Relaxed structures: Sn7Ge7Si2

One point defect at a time was put into Sn7Ge7Si2: Ge vacancy (site 1 of 7); Ge vacancy (site 3 of 7); Ge vacancy (site 7 of 7). The perfect cell has 48 atoms. Its lattice was held, and the atoms relaxed.

Sn7Ge7Si2 (P3m1), relaxed in r2SCAN+D3(BJ)-ATM:
{"group": "P3m1", "cell": {"a": 4.251, "c": 27.924}, "sites": [["Ge", "1a", 0, 0, 0.3272], ["Ge", "1b", "1/3", "2/3", 0.1736], ["Ge", "1b", "1/3", "2/3", 0.5796], ["Ge", "1b", "1/3", "2/3", 0.6678], ["Ge", "1c", "2/3", "1/3", 0.0459], ["Ge", "1c", "2/3", "1/3", 0.3009], ["Ge", "1c", "2/3", "1/3", 0.7949], ["Si", "1a", 0, 0, 0.4143], ["Si", "1c", "2/3", "1/3", 0.9605], ["Sn", "1a", 0, 0, 0.828], ["Sn", "1a", 0, 0, 0.9296], ["Sn", "1b", "1/3", "2/3", 0.0789], ["Sn", "1c", "2/3", "1/3", 0.2064], ["Sn", "1c", "2/3", "1/3", 0.4453], ["Sn", "1c", "2/3", "1/3", 0.5463], ["Sn", "1c", "2/3", "1/3", 0.7008]]}

Sn7Ge7Si2 (P3m1), relaxed in HSE12s:
{"group": "P3m1", "cell": {"a": 4.266, "c": 27.942}, "sites": [["Ge", "1a", 0, 0, 0.6726], ["Ge", "1b", "1/3", "2/3", 0.332], ["Ge", "1b", "1/3", "2/3", 0.4206], ["Ge", "1b", "1/3", "2/3", 0.8264], ["Ge", "1c", "2/3", "1/3", 0.2049], ["Ge", "1c", "2/3", "1/3", 0.6991], ["Ge", "1c", "2/3", "1/3", 0.9541], ["Si", "1a", 0, 0, 0.5853], ["Si", "1c", "2/3", "1/3", 0.0398], ["Sn", "1a", 0, 0, 0.0704], ["Sn", "1a", 0, 0, 0.1721], ["Sn", "1b", "1/3", "2/3", 0.9214], ["Sn", "1c", "2/3", "1/3", 0.2992], ["Sn", "1c", "2/3", "1/3", 0.4536], ["Sn", "1c", "2/3", "1/3", 0.5546], ["Sn", "1c", "2/3", "1/3", 0.7939]]}

A neutral Ge vacancy (site 1 of 7) in Sn7Ge7Si2 (P3m1), 48-atom cell, relaxed in r2SCAN:
{"group": "P31m", "cell": {"a": 7.39, "c": 28.025}, "sites": [["Ge", "1a", 0, 0, 0.045], ["Ge", "1a", 0, 0, 0.7945], ["Ge", "2b", "1/3", "2/3", 0.0509], ["Ge", "2b", "1/3", "2/3", 0.2951], ["Ge", "2b", "1/3", "2/3", 0.7937], ["Ge", "3c", 0, 0.2771, 0.1807], ["Ge", "3c", 0, 0.3332, 0.6646], ["Ge", "3c", 0, 0.3336, 0.5759], ["Ge", "3c", 0, 0.6561, 0.3198], ["Si", "1a", 0, 0, 0.96], ["Si", "2b", "1/3", "2/3", 0.9645], ["Si", "3c", 0, 0.6684, 0.4072], ["Sn", "1a", 0, 0, 0.2768], ["Sn", "1a", 0, 0, 0.4396], ["Sn", "1a", 0, 0, 0.5415], ["Sn", "1a", 0, 0, 0.6993], ["Sn", "2b", "1/3", "2/3", 0.2004], ["Sn", "2b", "1/3", "2/3", 0.4388], ["Sn", "2b", "1/3", "2/3", 0.541], ["Sn", "2b", "1/3", "2/3", 0.6988], ["Sn", "3c", 0, 0.3245, 0.0846], ["Sn", "3c", 0, 0.6636, 0.9311], ["Sn", "3c", 0, 0.6653, 0.8281]]}

A neutral Ge vacancy (site 1 of 7) in Sn7Ge7Si2 (P3m1), 48-atom cell, relaxed in PBEsol:
{"group": "P31m", "cell": {"a": 7.376, "c": 27.933}, "sites": [["Ge", "1a", 0, 0, 0.045], ["Ge", "1a", 0, 0, 0.7948], ["Ge", "2b", "1/3", "2/3", 0.0521], ["Ge", "2b", "1/3", "2/3", 0.2936], ["Ge", "2b", "1/3", "2/3", 0.7937], ["Ge", "3c", 0, 0.257, 0.1827], ["Ge", "3c", 0, 0.333, 0.6643], ["Ge", "3c", 0, 0.3336, 0.5752], ["Ge", "3c", 0, 0.6551, 0.3188], ["Si", "1a", 0, 0, 0.96], ["Si", "2b", "1/3", "2/3", 0.9655], ["Si", "3c", 0, 0.6683, 0.4064], ["Sn", "1a", 0, 0, 0.279], ["Sn", "1a", 0, 0, 0.4389], ["Sn", "1a", 0, 0, 0.5408], ["Sn", "1a", 0, 0, 0.6993], ["Sn", "2b", "1/3", "2/3", 0.1981], ["Sn", "2b", "1/3", "2/3", 0.438], ["Sn", "2b", "1/3", "2/3", 0.5402], ["Sn", "2b", "1/3", "2/3", 0.6987], ["Sn", "3c", 0, 0.323, 0.0865], ["Sn", "3c", 0, 0.6626, 0.9314], ["Sn", "3c", 0, 0.665, 0.8283]]}

A neutral Ge vacancy (site 1 of 7) in Sn7Ge7Si2 (P3m1), 48-atom cell, relaxed in r2SCAN+D3(BJ)-ATM:
{"group": "P31m", "cell": {"a": 7.363, "c": 27.924}, "sites": [["Ge", "1a", 0, 0, 0.0446], ["Ge", "1a", 0, 0, 0.7945], ["Ge", "2b", "1/3", "2/3", 0.0507], ["Ge", "2b", "1/3", "2/3", 0.2947], ["Ge", "2b", "1/3", "2/3", 0.7936], ["Ge", "3c", 0, 0.2745, 0.1804], ["Ge", "3c", 0, 0.3332, 0.6647], ["Ge", "3c", 0, 0.3336, 0.576], ["Ge", "3c", 0, 0.6541, 0.3202], ["Si", "1a", 0, 0, 0.9596], ["Si", "2b", "1/3", "2/3", 0.9642], ["Si", "3c", 0, 0.668, 0.4076], ["Sn", "1a", 0, 0, 0.279], ["Sn", "1a", 0, 0, 0.4398], ["Sn", "1a", 0, 0, 0.5416], ["Sn", "1a", 0, 0, 0.6993], ["Sn", "2b", "1/3", "2/3", 0.1997], ["Sn", "2b", "1/3", "2/3", 0.4392], ["Sn", "2b", "1/3", "2/3", 0.5412], ["Sn", "2b", "1/3", "2/3", 0.6989], ["Sn", "3c", 0, 0.3245, 0.0844], ["Sn", "3c", 0, 0.6635, 0.9308], ["Sn", "3c", 0, 0.6653, 0.828]]}

A neutral Ge vacancy (site 3 of 7) in Sn7Ge7Si2 (P3m1), 48-atom cell, spin-polarized, relaxed in r2SCAN:
{"group": "P31m", "cell": {"a": 7.39, "c": 28.025}, "sites": [["Ge", "1a", 0, 0, 0.579], ["Ge", "1a", 0, 0, 0.6673], ["Ge", "2b", "1/3", "2/3", 0.1751], ["Ge", "2b", "1/3", "2/3", 0.579], ["Ge", "2b", "1/3", "2/3", 0.6674], ["Ge", "3c", 0, 0.332, 0.3245], ["Ge", "3c", 0, 0.6668, 0.7957], ["Ge", "3c", 0, 0.6695, 0.2976], ["Ge", "3c", 0, 0.6753, 0.049], ["Si", "3c", 0, 0.3338, 0.412], ["Si", "3c", 0, 0.6691, 0.9633], ["Sn", "1a", 0, 0, 0.0933], ["Sn", "2b", "1/3", "2/3", 0.0805], ["Sn", "3c", 0, 0.3337, 0.8294], ["Sn", "3c", 0, 0.3344, 0.9318], ["Sn", "3c", 0, 0.6666, 0.5448], ["Sn", "3c", 0, 0.6667, 0.7013], ["Sn", "3c", 0, 0.6671, 0.4432], ["Sn", "3c", 0, 0.7138, 0.2017]]}

A neutral Ge vacancy (site 3 of 7) in Sn7Ge7Si2 (P3m1), 48-atom cell, spin-polarized, relaxed in PBEsol:
{"group": "P31m", "cell": {"a": 7.376, "c": 27.933}, "sites": [["Ge", "1a", 0, 0, 0.5781], ["Ge", "1a", 0, 0, 0.6672], ["Ge", "2b", "1/3", "2/3", 0.1777], ["Ge", "2b", "1/3", "2/3", 0.5782], ["Ge", "2b", "1/3", "2/3", 0.6672], ["Ge", "3c", 0, 0.3327, 0.3218], ["Ge", "3c", 0, 0.667, 0.7967], ["Ge", "3c", 0, 0.6706, 0.2951], ["Ge", "3c", 0, 0.6758, 0.0518], ["Si", "3c", 0, 0.334, 0.41], ["Si", "3c", 0, 0.6706, 0.9655], ["Sn", "1a", 0, 0, 0.0978], ["Sn", "2b", "1/3", "2/3", 0.0828], ["Sn", "3c", 0, 0.334, 0.8308], ["Sn", "3c", 0, 0.3351, 0.9338], ["Sn", "3c", 0, 0.6667, 0.5436], ["Sn", "3c", 0, 0.6667, 0.7017], ["Sn", "3c", 0, 0.6673, 0.4415], ["Sn", "3c", 0, 0.7233, 0.1982]]}

A neutral Ge vacancy (site 3 of 7) in Sn7Ge7Si2 (P3m1), 48-atom cell, spin-polarized, relaxed in r2SCAN+D3(BJ)-ATM:
{"group": "P31m", "cell": {"a": 7.363, "c": 27.924}, "sites": [["Ge", "1a", 0, 0, 0.5791], ["Ge", "1a", 0, 0, 0.6673], ["Ge", "2b", "1/3", "2/3", 0.1751], ["Ge", "2b", "1/3", "2/3", 0.5791], ["Ge", "2b", "1/3", "2/3", 0.6674], ["Ge", "3c", 0, 0.332, 0.3249], ["Ge", "3c", 0, 0.6668, 0.7955], ["Ge", "3c", 0, 0.669, 0.298], ["Ge", "3c", 0, 0.6753, 0.0484], ["Si", "3c", 0, 0.3338, 0.4124], ["Si", "3c", 0, 0.6687, 0.9628], ["Sn", "1a", 0, 0, 0.0926], ["Sn", "2b", "1/3", "2/3", 0.0802], ["Sn", "3c", 0, 0.3336, 0.8291], ["Sn", "3c", 0, 0.3342, 0.9313], ["Sn", "3c", 0, 0.6666, 0.545], ["Sn", "3c", 0, 0.6667, 0.7012], ["Sn", "3c", 0, 0.6671, 0.4436], ["Sn", "3c", 0, 0.7125, 0.2022]]}

A neutral Ge vacancy (site 7 of 7) in Sn7Ge7Si2 (P3m1), 48-atom cell, relaxed in r2SCAN:
{"group": "P31m", "cell": {"a": 7.39, "c": 28.025}, "sites": [["Ge", "1a", 0, 0, 0.1745], ["Ge", "1a", 0, 0, 0.6456], ["Ge", "2b", "1/3", "2/3", 0.1745], ["Ge", "2b", "1/3", "2/3", 0.579], ["Ge", "2b", "1/3", "2/3", 0.6665], ["Ge", "3c", 0, 0.3341, 0.3301], ["Ge", "3c", 0, 0.6668, 0.0452], ["Ge", "3c", 0, 0.6672, 0.3036], ["Ge", "3c", 0, 0.6694, 0.7915], ["Si", "3c", 0, 0.3333, 0.4178], ["Si", "3c", 0, 0.6669, 0.9595], ["Sn", "1a", 0, 0, 0.0794], ["Sn", "2b", "1/3", "2/3", 0.0793], ["Sn", "3c", 0, 0.3338, 0.9277], ["Sn", "3c", 0, 0.3342, 0.825], ["Sn", "3c", 0, 0.6667, 0.2084], ["Sn", "3c", 0, 0.6688, 0.4496], ["Sn", "3c", 0, 0.6822, 0.6961], ["Sn", "3c", 0, 0.7139, 0.5528]]}

A neutral Ge vacancy (site 7 of 7) in Sn7Ge7Si2 (P3m1), 48-atom cell, relaxed in PBEsol:
{"group": "P31m", "cell": {"a": 7.376, "c": 27.933}, "sites": [["Ge", "1a", 0, 0, 0.175], ["Ge", "1a", 0, 0, 0.6354], ["Ge", "2b", "1/3", "2/3", 0.1751], ["Ge", "2b", "1/3", "2/3", 0.5788], ["Ge", "2b", "1/3", "2/3", 0.6663], ["Ge", "3c", 0, 0.3343, 0.3313], ["Ge", "3c", 0, 0.6668, 0.0451], ["Ge", "3c", 0, 0.6674, 0.3047], ["Ge", "3c", 0, 0.67, 0.7902], ["Si", "3c", 0, 0.334, 0.4192], ["Si", "3c", 0, 0.667, 0.9591], ["Sn", "1a", 0, 0, 0.0796], ["Sn", "2b", "1/3", "2/3", 0.0795], ["Sn", "3c", 0, 0.334, 0.9272], ["Sn", "3c", 0, 0.3342, 0.8243], ["Sn", "3c", 0, 0.6668, 0.2093], ["Sn", "3c", 0, 0.6698, 0.451], ["Sn", "3c", 0, 0.69, 0.6945], ["Sn", "3c", 0, 0.7128, 0.5543]]}

A neutral Ge vacancy (site 7 of 7) in Sn7Ge7Si2 (P3m1), 48-atom cell, relaxed in r2SCAN+D3(BJ)-ATM:
{"group": "P31m", "cell": {"a": 7.363, "c": 27.924}, "sites": [["Ge", "1a", 0, 0, 0.1744], ["Ge", "1a", 0, 0, 0.6483], ["Ge", "2b", "1/3", "2/3", 0.1744], ["Ge", "2b", "1/3", "2/3", 0.5789], ["Ge", "2b", "1/3", "2/3", 0.6667], ["Ge", "3c", 0, 0.334, 0.3297], ["Ge", "3c", 0, 0.6668, 0.0453], ["Ge", "3c", 0, 0.6672, 0.3033], ["Ge", "3c", 0, 0.6689, 0.7919], ["Si", "3c", 0, 0.3331, 0.4174], ["Si", "3c", 0, 0.6669, 0.9596], ["Sn", "1a", 0, 0, 0.0794], ["Sn", "2b", "1/3", "2/3", 0.0793], ["Sn", "3c", 0, 0.3337, 0.9278], ["Sn", "3c", 0, 0.334, 0.8254], ["Sn", "3c", 0, 0.6667, 0.2082], ["Sn", "3c", 0, 0.6683, 0.4492], ["Sn", "3c", 0, 0.6806, 0.6967], ["Sn", "3c", 0, 0.7133, 0.5522]]}

A neutral Ge vacancy (site 7 of 7) in Sn7Ge7Si2 (P3m1), 48-atom cell, relaxed in HSE12s:
{"group": "P31m", "cell": {"a": 7.39, "c": 27.942}, "sites": [["Ge", "1a", 0, 0, 0.1744], ["Ge", "1a", 0, 0, 0.6453], ["Ge", "2b", "1/3", "2/3", 0.1744], ["Ge", "2b", "1/3", "2/3", 0.5784], ["Ge", "2b", "1/3", "2/3", 0.6662], ["Ge", "3c", 0, 0.3343, 0.331], ["Ge", "3c", 0, 0.6667, 0.0451], ["Ge", "3c", 0, 0.6673, 0.3035], ["Ge", "3c", 0, 0.6705, 0.7914], ["Si", "3c", 0, 0.3343, 0.4191], ["Si", "3c", 0, 0.667, 0.9588], ["Sn", "1a", 0, 0, 0.0788], ["Sn", "2b", "1/3", "2/3", 0.0787], ["Sn", "3c", 0, 0.3339, 0.9275], ["Sn", "3c", 0, 0.3345, 0.8247], ["Sn", "3c", 0, 0.6667, 0.2078], ["Sn", "3c", 0, 0.6705, 0.4503], ["Sn", "3c", 0, 0.6805, 0.6957], ["Sn", "3c", 0, 0.7159, 0.5539]]}
